Relaxed structures: LaMnCo

Biaxial strain was applied to LaMnCo in the (001) plane. Positive strain is tensile. Indices refer to the conventional cell of the ordered crystal (Imma). On the tetragonal axes of the simpler crystal in which Mn and Co aren't told apart, (001) is of the type {001}. The atoms and the rest of the lattice relaxed, so that the only stress is the imposed one.

LaMnCo (Imma), -3% biaxial strain in the (001) plane, spin-polarized, relaxed in PBE (VASP):
{"group": "Imma", "cell": {"a": 5.238, "b": 5.27, "c": 7.373}, "sites": [["Co", "4a", 0, 0, 0], ["La", "4e", 0, 0.25, 0.3697], ["Mn", "4d", 0.25, 0.25, 0.75]]}

LaMnCo (Imma), -1.5% biaxial strain in the (001) plane, spin-polarized, relaxed in PBE (VASP):
{"group": "Imma", "cell": {"a": 5.319, "b": 5.352, "c": 7.228}, "sites": [["Co", "4a", 0, 0, 0], ["La", "4e", 0, 0.25, 0.3675], ["Mn", "4d", 0.25, 0.25, 0.75]]}

LaMnCo (Imma), +1.5% biaxial strain in the (001) plane, spin-polarized, relaxed in PBE (VASP):
{"group": "Imma", "cell": {"a": 5.481, "b": 5.515, "c": 6.974}, "sites": [["Co", "4a", 0, 0, 0], ["La", "4e", 0, 0.25, 0.3622], ["Mn", "4d", 0.25, 0.25, 0.75]]}

LaMnCo (Imma), +3% biaxial strain in the (001) plane, spin-polarized, relaxed in PBE (VASP):
{"group": "Imma", "cell": {"a": 5.562, "b": 5.596, "c": 6.858}, "sites": [["Co", "4a", 0, 0, 0], ["La", "4e", 0, 0.25, 0.3594], ["Mn", "4d", 0.25, 0.25, 0.75]]}

LaMnCo (Imma), +3% biaxial strain in the (001) plane, other dimensions held, spin-polarized, relaxed in PBE (VASP):
{"group": "Imma", "cell": {"a": 5.562, "b": 5.596, "c": 7.096}, "sites": [["Co", "4a", 0, 0, 0], ["La", "4e", 0, 0.25, 0.3613], ["Mn", "4d", 0.25, 0.25, 0.75]]}
